Relaxed structures: LiAuSb

The Li and Au atoms of LiAuSb were arranged in different patterns on the sites that they share. All patterns used one cell of 12 atoms with 8 of these sites, and the atoms and the lattice relaxed.

LiAuSb (F-43m), relaxed in r2SCAN (VASP):
{"group": "F-43m", "cell": {"a": 6.37}, "sites": [["Au", "4b", 0, 0, 0.5], ["Li", "4a", 0, 0, 0], ["Sb", "4c", 0.25, 0.25, 0.25]]}

LiAuSb (F-43m), relaxed in PBEsol (VASP):
{"group": "F-43m", "cell": {"a": 6.329}, "sites": [["Au", "4b", 0, 0, 0.5], ["Li", "4a", 0, 0, 0], ["Sb", "4c", 0.25, 0.25, 0.25]]}

LiAuSb (F-43m), relaxed in r2SCAN+D3(BJ) (VASP):
{"group": "F-43m", "cell": {"a": 6.327}, "sites": [["Au", "4b", 0, 0, 0.5], ["Li", "4a", 0, 0, 0], ["Sb", "4c", 0.25, 0.25, 0.25]]}

LiAuSb (F-43m), relaxed in rev-vdW-DF2 (CP2K):
{"group": "F-43m", "cell": {"a": 6.458}, "sites": [["Au", "4b", 0, 0, 0.5], ["Li", "4a", 0, 0, 0], ["Sb", "4c", 0.25, 0.25, 0.25]]}

LiAuSb (P-43m), unstable to distortion according to a learned potential, relaxed in r2SCAN (VASP):
{"group": "P-43m", "cell": {"a": 6.433}, "sites": [["Au", "1b", 0.5, 0.5, 0.5], ["Au", "3c", 0, 0.5, 0.5], ["Li", "1a", 0, 0, 0], ["Li", "3d", 0, 0, 0.5], ["Sb", "4e", 0.2523, 0.2523, 0.7477]]}

LiAuSb (P-43m), unstable to distortion according to a learned potential, relaxed in PBEsol (VASP):
{"group": "P-43m", "cell": {"a": 6.385}, "sites": [["Au", "1b", 0.5, 0.5, 0.5], ["Au", "3c", 0, 0.5, 0.5], ["Li", "1a", 0, 0, 0], ["Li", "3d", 0, 0, 0.5], ["Sb", "4e", 0.2523, 0.2523, 0.7477]]}

LiAuSb (P-43m), unstable to distortion according to a learned potential, relaxed in r2SCAN+D3(BJ) (VASP):
{"group": "P-43m", "cell": {"a": 6.377}, "sites": [["Au", "1b", 0.5, 0.5, 0.5], ["Au", "3c", 0, 0.5, 0.5], ["Li", "1a", 0, 0, 0], ["Li", "3d", 0, 0, 0.5], ["Sb", "4e", 0.2503, 0.2503, 0.7497]]}

LiAuSb (P-43m), unstable to distortion according to a learned potential, relaxed in rev-vdW-DF2 (CP2K):
{"group": "P-43m", "cell": {"a": 6.496}, "sites": [["Au", "1b", 0.5, 0.5, 0.5], ["Au", "3c", 0, 0.5, 0.5], ["Li", "1a", 0, 0, 0], ["Li", "3d", 0, 0, 0.5], ["Sb", "4e", 0.2499, 0.2499, 0.7501]]}

LiAuSb (P4222), unstable to distortion according to a learned potential, relaxed in PBEsol (VASP):
{"group": "P4_222", "cell": {"a": 6.34, "c": 6.558}, "sites": [["Au", "2b", 0.5, 0.5, 0], ["Au", "2d", 0, 0.5, 0.5], ["Li", "2a", 0, 0, 0], ["Li", "2c", 0, 0.5, 0], ["Sb", "4o", 0.2553, 0.2553, 0.75]]}

LiAuSb (P4222), unstable to distortion according to a learned potential, relaxed in r2SCAN+D3(BJ) (VASP):
{"group": "P4_222", "cell": {"a": 6.345, "c": 6.536}, "sites": [["Au", "2b", 0.5, 0.5, 0], ["Au", "2d", 0, 0.5, 0.5], ["Li", "2a", 0, 0, 0], ["Li", "2c", 0, 0.5, 0], ["Sb", "4o", 0.2532, 0.2532, 0.75]]}

LiAuSb (P4222), unstable to distortion according to a learned potential, relaxed in rev-vdW-DF2 (CP2K):
{"group": "P4_222", "cell": {"a": 6.444, "c": 6.711}, "sites": [["Au", "2b", 0.5, 0.5, 0], ["Au", "2d", 0, 0.5, 0.5], ["Li", "2a", 0, 0, 0], ["Li", "2c", 0, 0.5, 0], ["Sb", "4o", 0.2533, 0.2533, 0.75]]}

LiAuSb (P4/nmm), relaxed in r2SCAN (VASP):
{"group": "P4/nmm", "origin": 2, "cell": {"a": 4.713, "c": 6.056}, "sites": [["Au", "2b", 0.25, 0.75, 0.5], ["Li", "2a", 0.25, 0.75, 0], ["Sb", "2c", 0.25, 0.25, 0.2593]]}

LiAuSb (P4/nmm), relaxed in PBEsol (VASP):
{"group": "P4/nmm", "origin": 2, "cell": {"a": 4.689, "c": 5.973}, "sites": [["Au", "2b", 0.25, 0.75, 0.5], ["Li", "2a", 0.25, 0.75, 0], ["Sb", "2c", 0.25, 0.25, 0.2592]]}

LiAuSb (P4/nmm), relaxed in r2SCAN+D3(BJ) (VASP):
{"group": "P4/nmm", "origin": 2, "cell": {"a": 4.674, "c": 5.986}, "sites": [["Au", "2b", 0.25, 0.75, 0.5], ["Li", "2a", 0.25, 0.75, 0], ["Sb", "2c", 0.25, 0.25, 0.2551]]}

LiAuSb (P4/nmm), relaxed in rev-vdW-DF2 (CP2K):
{"group": "P4/nmm", "origin": 2, "cell": {"a": 4.8, "c": 5.989}, "sites": [["Au", "2b", 0.25, 0.75, 0.5], ["Li", "2a", 0.25, 0.75, 0], ["Sb", "2c", 0.25, 0.25, 0.2546]]}
